Relaxed structures: Ta6Al7

A uniaxial stress strained Ta6Al7 along [11-20]. Positive strain is tensile. The atoms and the rest of the lattice relaxed, so that the only stress is the imposed one.

Ta6Al7 (R-3m), relaxed in PBEsol (VASP):
{"group": "R-3m", "cell": {"a": 5.102, "c": 27.527}, "sites": [["Al", "3a", 0, 0, 0], ["Al", "18h", 0.0042, 0.5021, 0.4115], ["Ta", "6c", 0, 0, 0.1659], ["Ta", "6c", 0, 0, 0.3521], ["Ta", "6c", 0, 0, 0.4539]]}

Ta6Al7 (R-3m), relaxed in optPBE-vdW (VASP):
{"group": "R-3m", "cell": {"a": 5.15, "c": 27.84}, "sites": [["Al", "3a", 0, 0, 0], ["Al", "18h", 0.0041, 0.5021, 0.4116], ["Ta", "6c", 0, 0, 0.1657], ["Ta", "6c", 0, 0, 0.3519], ["Ta", "6c", 0, 0, 0.4537]]}

Ta6Al7 (R-3m), -1% uniaxial strain along [11-20], relaxed in r2SCAN (VASP):
{"group": "C2/m", "cell": {"a": 8.882, "b": 5.063, "c": 9.703, "beta": 107.83}, "sites": [["Al", "2a", 0, 0, 0], ["Al", "4i", 0.0911, 0, 0.7669], ["Al", "8j", 0.1623, 0.2528, 0.2341], ["Ta", "4i", 0.046, 0.5, 0.6385], ["Ta", "4i", 0.1483, 0.5, 0.9437], ["Ta", "4i", 0.1656, 0, 0.4978]]}

Ta6Al7 (R-3m), -1% uniaxial strain along [11-20], relaxed in PBEsol (VASP):
{"group": "C2/m", "cell": {"a": 8.861, "b": 5.051, "c": 9.662, "beta": 107.87}, "sites": [["Al", "2a", 0, 0, 0], ["Al", "4i", 0.091, 0, 0.7663], ["Al", "8j", 0.1626, 0.2529, 0.2348], ["Ta", "4i", 0.046, 0.5, 0.6381], ["Ta", "4i", 0.1482, 0.5, 0.9436], ["Ta", "4i", 0.1656, 0, 0.4979]]}

Ta6Al7 (R-3m), -1% uniaxial strain along [11-20], relaxed in optPBE-vdW (VASP):
{"group": "C2/m", "cell": {"a": 8.945, "b": 5.098, "c": 9.771, "beta": 107.85}, "sites": [["Al", "2a", 0, 0, 0], ["Al", "4i", 0.0909, 0, 0.7661], ["Al", "8j", 0.1626, 0.2528, 0.2349], ["Ta", "4i", 0.0461, 0.5, 0.6388], ["Ta", "4i", 0.1484, 0.5, 0.9441], ["Ta", "4i", 0.1653, 0, 0.4971]]}

Ta6Al7 (R-3m), -2% uniaxial strain along [11-20], relaxed in r2SCAN (VASP):
{"group": "C2/m", "cell": {"a": 8.905, "b": 5.012, "c": 9.728, "beta": 107.9}, "sites": [["Al", "2a", 0, 0, 0], ["Al", "4i", 0.0914, 0, 0.7677], ["Al", "8j", 0.1623, 0.2526, 0.2343], ["Ta", "4i", 0.0459, 0.5, 0.6382], ["Ta", "4i", 0.1486, 0.5, 0.9436], ["Ta", "4i", 0.1654, 0, 0.498]]}

Ta6Al7 (R-3m), -2% uniaxial strain along [11-20], relaxed in PBEsol (VASP):
{"group": "C2/m", "cell": {"a": 8.884, "b": 5.0, "c": 9.688, "beta": 107.94}, "sites": [["Al", "2a", 0, 0, 0], ["Al", "4i", 0.0914, 0, 0.7671], ["Al", "8j", 0.1625, 0.2527, 0.2349], ["Ta", "4i", 0.0458, 0.5, 0.6378], ["Ta", "4i", 0.1485, 0.5, 0.9435], ["Ta", "4i", 0.1654, 0, 0.4981]]}

Ta6Al7 (R-3m), -2% uniaxial strain along [11-20], relaxed in optPBE-vdW (VASP):
{"group": "C2/m", "cell": {"a": 8.97, "b": 5.047, "c": 9.798, "beta": 107.93}, "sites": [["Al", "2a", 0, 0, 0], ["Al", "4i", 0.0914, 0, 0.767], ["Al", "8j", 0.1626, 0.2526, 0.2351], ["Ta", "4i", 0.0459, 0.5, 0.6385], ["Ta", "4i", 0.1487, 0.5, 0.9439], ["Ta", "4i", 0.1651, 0, 0.4973]]}

Ta6Al7 (R-3m), -3% uniaxial strain along [11-20], relaxed in r2SCAN (VASP):
{"group": "C2/m", "cell": {"a": 8.929, "b": 4.961, "c": 9.754, "beta": 107.98}, "sites": [["Al", "2a", 0, 0, 0], ["Al", "4i", 0.0918, 0, 0.7685], ["Al", "8j", 0.1622, 0.2523, 0.2344], ["Ta", "4i", 0.0457, 0.5, 0.6379], ["Ta", "4i", 0.1489, 0.5, 0.9435], ["Ta", "4i", 0.1653, 0, 0.4982]]}

Ta6Al7 (R-3m), -3% uniaxial strain along [11-20], relaxed in PBEsol (VASP):
{"group": "C2/m", "cell": {"a": 8.908, "b": 4.949, "c": 9.714, "beta": 108.01}, "sites": [["Al", "2a", 0, 0, 0], ["Al", "4i", 0.0919, 0, 0.768], ["Al", "8j", 0.1624, 0.2525, 0.2351], ["Ta", "4i", 0.0457, 0.5, 0.6375], ["Ta", "4i", 0.1488, 0.5, 0.9434], ["Ta", "4i", 0.1652, 0, 0.4983]]}

Ta6Al7 (R-3m), -3% uniaxial strain along [11-20], relaxed in optPBE-vdW (VASP):
{"group": "C2/m", "cell": {"a": 8.996, "b": 4.995, "c": 9.826, "beta": 108.02}, "sites": [["Al", "2a", 0, 0, 0], ["Al", "4i", 0.0918, 0, 0.7679], ["Al", "8j", 0.1625, 0.2524, 0.2353], ["Ta", "4i", 0.0457, 0.5, 0.6382], ["Ta", "4i", 0.1489, 0.5, 0.9438], ["Ta", "4i", 0.1649, 0, 0.4974]]}

Ta6Al7 (R-3m), -3% uniaxial strain along [11-20], other dimensions held, relaxed in r2SCAN (VASP):
{"group": "C2/m", "cell": {"a": 8.858, "b": 4.961, "c": 9.679, "beta": 107.76}, "sites": [["Al", "2a", 0, 0, 0], ["Al", "4i", 0.0916, 0, 0.7682], ["Al", "8j", 0.1622, 0.2525, 0.2338], ["Ta", "4i", 0.046, 0.5, 0.638], ["Ta", "4i", 0.1486, 0.5, 0.9438], ["Ta", "4i", 0.1655, 0, 0.4983]]}

Ta6Al7 (R-3m), -3% uniaxial strain along [11-20], other dimensions held, relaxed in PBEsol (VASP):
{"group": "C2/m", "cell": {"a": 8.837, "b": 4.949, "c": 9.637, "beta": 107.8}, "sites": [["Al", "2a", 0, 0, 0], ["Al", "4i", 0.0916, 0, 0.7677], ["Al", "8j", 0.1624, 0.2526, 0.2344], ["Ta", "4i", 0.0459, 0.5, 0.6377], ["Ta", "4i", 0.1486, 0.5, 0.9437], ["Ta", "4i", 0.1654, 0, 0.4983]]}

Ta6Al7 (R-3m), -3% uniaxial strain along [11-20], other dimensions held, relaxed in optPBE-vdW (VASP):
{"group": "C2/m", "cell": {"a": 8.919, "b": 4.995, "c": 9.745, "beta": 107.76}, "sites": [["Al", "2a", 0, 0, 0], ["Al", "4i", 0.0915, 0, 0.7676], ["Al", "8j", 0.1625, 0.2525, 0.2346], ["Ta", "4i", 0.0461, 0.5, 0.6384], ["Ta", "4i", 0.1486, 0.5, 0.9441], ["Ta", "4i", 0.1652, 0, 0.4977]]}
